Relaxed structures: Sc4AlN5

One point defect at a time was put into Sc4AlN5: N vacancy (site 2 of 3); Al-on-Sc antisite (site 1 of 2); Sc vacancy (site 2 of 2). The perfect cell has 40 atoms. Its lattice was held, and the atoms relaxed.

A neutral N vacancy (site 2 of 3) in Sc4AlN5 (R-3m), 40-atom cell, relaxed in PBE (VASP):
{"group": "R-3m", "cell": {"a": 6.284, "c": 38.319}, "sites": [["Al", "3b", 0, 0, 0.5], ["Al", "9d", 0, 0.5, 0.5], ["N", "6c", 0, 0, 0.1962], ["N", "6c", 0, 0, 0.4015], ["N", "9e", 0, 0.5, 0], ["N", "18h", 0.0003, 0.5001, 0.1961], ["N", "18h", 0.0019, 0.501, 0.5983], ["Sc", "6c", 0, 0, 0.1025], ["Sc", "6c", 0, 0, 0.2995], ["Sc", "18h", 0.0017, 0.5008, 0.8967], ["Sc", "18h", 0.0077, 0.5038, 0.2979]]}

A neutral Al-on-Sc antisite (site 1 of 2) in Sc4AlN5 (R-3m), 40-atom cell, relaxed in PBE (VASP):
{"group": "R3m", "cell": {"a": 6.284, "c": 38.319}, "sites": [["Al", "3a", 0, 0, 0.0013], ["Al", "3a", 0, 0, 0.6009], ["Al", "9b", 0.1704, 0.3408, 0.3323], ["N", "3a", 0, 0, 0.0983], ["N", "3a", 0, 0, 0.3035], ["N", "3a", 0, 0, 0.5002], ["N", "3a", 0, 0, 0.6964], ["N", "3a", 0, 0, 0.9023], ["N", "9b", 0.0004, 0.5002, 0.098], ["N", "9b", 0.0033, 0.5017, 0.6956], ["N", "9b", 0.0153, 0.5076, 0.3027], ["N", "9b", 0.1671, 0.3342, 0.8338], ["N", "9b", 0.1705, 0.341, 0.2361], ["Sc", "3a", 0, 0, 0.2017], ["Sc", "3a", 0, 0, 0.3963], ["Sc", "3a", 0, 0, 0.7994], ["Sc", "9b", 0.0003, 0.5002, 0.6034], ["Sc", "9b", 0.0007, 0.5004, 0.3972], ["Sc", "9b", 0.0009, 0.5004, 0.2015], ["Sc", "9b", 0.1667, 0.3335, 0.1326]]}

A neutral Sc vacancy (site 2 of 2) in Sc4AlN5 (R-3m), 40-atom cell, spin-polarized, relaxed in PBE (VASP):
{"group": "R3m", "cell": {"a": 6.284, "c": 38.319}, "sites": [["Al", "3a", 0, 0, 0.4991], ["Al", "9b", 0.0026, 0.5013, 0.4999], ["N", "3a", 0, 0, 0.0004], ["N", "3a", 0, 0, 0.1963], ["N", "3a", 0, 0, 0.4014], ["N", "3a", 0, 0, 0.5982], ["N", "3a", 0, 0, 0.8038], ["N", "9b", 0.0017, 0.5008, 0.5973], ["N", "9b", 0.0159, 0.508, 0.9979], ["N", "9b", 0.1673, 0.3346, 0.5295], ["N", "9b", 0.1683, 0.3365, 0.138], ["N", "9b", 0.1746, 0.3492, 0.7374], ["Sc", "3a", 0, 0, 0.104], ["Sc", "3a", 0, 0, 0.2982], ["Sc", "3a", 0, 0, 0.8979], ["Sc", "9b", 0.0056, 0.5028, 0.3008], ["Sc", "9b", 0.1667, 0.3334, 0.0342], ["Sc", "9b", 0.1671, 0.3341, 0.2305], ["Sc", "9b", 0.1695, 0.339, 0.4343]]}
